Relaxed structures: MoSSe

The amount of Bi in a sheet of MoSSe was varied, by putting it in place of one Mo atom (next to 4 S and 2 Se) in cells of 36, 24 and 12 atoms. In each cell the atoms and the in-plane lattice relaxed.

Bi substituting for Mo (next to 4 S and 2 Se) in a sheet of MoSSe, 8.33% Bi, spin-polarized, relaxed in r2SCAN (VASP):
36
Lattice="11.5376 0 0 -5.7688 9.9874 0 0 0 16.3765" pbc="T T F"
Se 0.668 1.665 6.496
Se 6.674 1.665 6.547
Se 6.771 5.075 6.523
Se 1.002 8.241 6.523
S 3.972 3.623 6.619
Se 1.009 4.923 6.574
S -1.859 6.542 6.646
S 3.909 6.774 6.646
Se -4.759 8.394 6.574
S -1.796 9.693 6.619
S 9.494 0.005 6.651
S 9.494 3.325 6.651
Mo 11.326 0.012 8.187
Bi 2.997 1.665 8.187
Mo 8.602 1.665 8.187
Mo -0.212 3.317 8.187
Mo 5.812 3.431 8.187
Mo -2.859 4.989 8.187
Mo 3.034 5.158 8.187
Mo 0 6.59 8.187
Mo 5.768 6.727 8.187
Mo -2.735 8.159 8.187
Mo 2.91 8.328 8.187
Mo 0.043 9.886 8.187
S 9.494 0.005 9.722
S 9.494 3.325 9.722
S -1.859 6.542 9.727
S 3.909 6.774 9.727
Se 6.674 1.665 9.826
S 3.972 3.623 9.754
Se 1.009 4.923 9.799
Se -4.759 8.394 9.799
S -1.796 9.693 9.754
Se 0.668 1.665 9.877
Se 6.771 5.075 9.85
Se 1.002 8.241 9.85

Bi substituting for Mo (next to 4 S and 2 Se) in a sheet of MoSSe, 8.33% Bi, spin-polarized, relaxed in PBEsol (GPAW):
36
Lattice="11.3657 0 0 -5.6828 9.8466 0 0 0 16.3765" pbc="T T F"
Se 0.647 1.641 6.49
Se 6.579 1.641 6.542
Se 6.671 5.004 6.512
Se 0.989 8.125 6.512
S 9.353 0.002 6.644
S 9.353 3.28 6.644
S 3.92 3.571 6.619
Se 0.993 4.854 6.567
S -1.833 6.453 6.638
S 3.85 6.676 6.638
Se -4.69 8.275 6.567
S -1.763 9.558 6.619
Mo 11.162 0.002 8.187
Bi 2.929 1.641 8.187
Mo 8.481 1.641 8.187
Mo -0.204 3.28 8.187
Mo 5.734 3.383 8.187
Mo -2.819 4.92 8.187
Mo 2.979 5.085 8.187
Mo 0.002 6.501 8.187
Mo 5.684 6.627 8.187
Mo -2.704 8.044 8.187
Mo 2.864 8.209 8.187
Mo 0.051 9.746 8.187
S 9.353 0.002 9.729
S 9.353 3.28 9.729
S -1.833 6.453 9.735
S 3.85 6.676 9.735
Se 6.579 1.641 9.832
S 3.92 3.571 9.754
Se 0.993 4.854 9.806
Se -4.69 8.275 9.806
S -1.763 9.558 9.754
Se 0.647 1.641 9.883
Se 6.671 5.004 9.862
Se 0.989 8.125 9.862

Bi substituting for Mo (next to 4 S and 2 Se) in a sheet of MoSSe, 12.5% Bi, spin-polarized, relaxed in r2SCAN (VASP):
24
Lattice="-5.8229 6.7401 0 -5.8229 -6.7401 0 0 0 16.3765" pbc="T T F"
Se -5.109 -5.055 6.502
S -7.846 -3.44 6.64
Se -4.782 -1.795 6.554
S -7.597 -0.273 6.635
S -2.023 0.07 6.64
Se -4.917 1.685 6.573
S -7.597 3.643 6.635
Se -4.782 5.165 6.554
Mo -5.997 -3.393 8.187
Mo -8.641 -1.804 8.187
Mo -2.818 -1.566 8.187
Mo -5.755 -0.146 8.187
Mo -0.174 0.022 8.187
Bi -8.664 1.685 8.187
Mo -2.934 1.685 8.187
Mo -5.755 3.516 8.187
S -7.846 -3.44 9.733
S -7.597 -0.273 9.738
S -2.023 0.07 9.733
S -7.597 3.643 9.738
Se -4.782 -1.795 9.819
Se -4.917 1.685 9.8
Se -4.782 5.165 9.819
Se -5.109 -5.055 9.872

Bi substituting for Mo (next to 4 S and 2 Se) in a sheet of MoSSe, 12.5% Bi, spin-polarized, relaxed in PBEsol (GPAW):
24
Lattice="-5.7419 6.6433 0 -5.7419 -6.6433 0 0 0 16.3765" pbc="T T F"
Se -5.046 -4.983 6.498
Se -4.718 -1.768 6.548
Se -4.718 5.09 6.548
S -7.737 -3.391 6.632
S -7.491 -0.274 6.634
S -1.995 0.069 6.632
Se -4.841 1.661 6.563
S -7.491 3.596 6.634
Mo -5.914 -3.338 8.187
Mo -8.526 -1.778 8.187
Mo -2.784 -1.544 8.187
Mo -5.667 -0.13 8.187
Mo -0.172 0.016 8.187
Bi -8.538 1.661 8.187
Mo -2.893 1.661 8.187
Mo -5.667 3.452 8.187
S -7.737 -3.391 9.741
S -7.491 -0.274 9.739
S -1.995 0.069 9.741
S -7.491 3.596 9.739
Se -4.718 -1.768 9.825
Se -4.841 1.661 9.81
Se -4.718 5.09 9.825
Se -5.046 -4.983 9.875

Bi substituting for Mo (next to 4 S and 2 Se) in a sheet of MoSSe, 25% Bi, relaxed in r2SCAN (VASP):
12
Lattice="6.0481 3.4757 0 -6.0481 3.4757 0 0 0 16.3765" pbc="T T F"
Se 0.798 1.738 6.509
S -1.925 3.312 6.632
S 4.123 3.639 6.632
Se 1.035 5.214 6.632
Mo -2.845 1.738 8.187
Bi 3.024 1.738 8.187
Mo -0.087 3.434 8.187
Mo 5.961 3.518 8.187
S -1.925 3.312 9.741
S 4.123 3.639 9.741
Se 1.035 5.214 9.741
Se 0.798 1.738 9.864

Bi substituting for Mo (next to 4 S and 2 Se) in a sheet of MoSSe, 25% Bi, relaxed in PBEsol (GPAW):
12
Lattice="5.9697 3.4272 0 -5.9697 3.4272 0 0 0 16.3765" pbc="T T F"
Se 0.771 1.714 6.504
S -1.895 3.268 6.627
S 4.074 3.587 6.627
Se 1.035 5.141 6.631
Mo -2.809 1.714 8.187
Bi 2.971 1.714 8.187
Mo -0.085 3.399 8.187
Mo 5.884 3.455 8.187
S -1.895 3.268 9.746
S 4.074 3.587 9.746
Se 1.035 5.141 9.742
Se 0.771 1.714 9.869

Bi substituting for Mo (next to 4 S and 2 Se) in a sheet of MoSSe, 25% Bi, relaxed in SCAN (VASP):
12
Lattice="6.0346 3.4683 0 -6.0346 3.4683 0 0 0 16.3765" pbc="T T F"
Se 0.79 1.734 6.512
S -1.918 3.303 6.628
S 4.116 3.633 6.628
Se 1.036 5.202 6.642
Mo -2.829 1.734 8.187
Bi 3.012 1.734 8.187
Mo -0.092 3.424 8.187
Mo 5.942 3.513 8.187
S -1.918 3.303 9.745
S 4.116 3.633 9.745
Se 1.036 5.202 9.731
Se 0.79 1.734 9.861
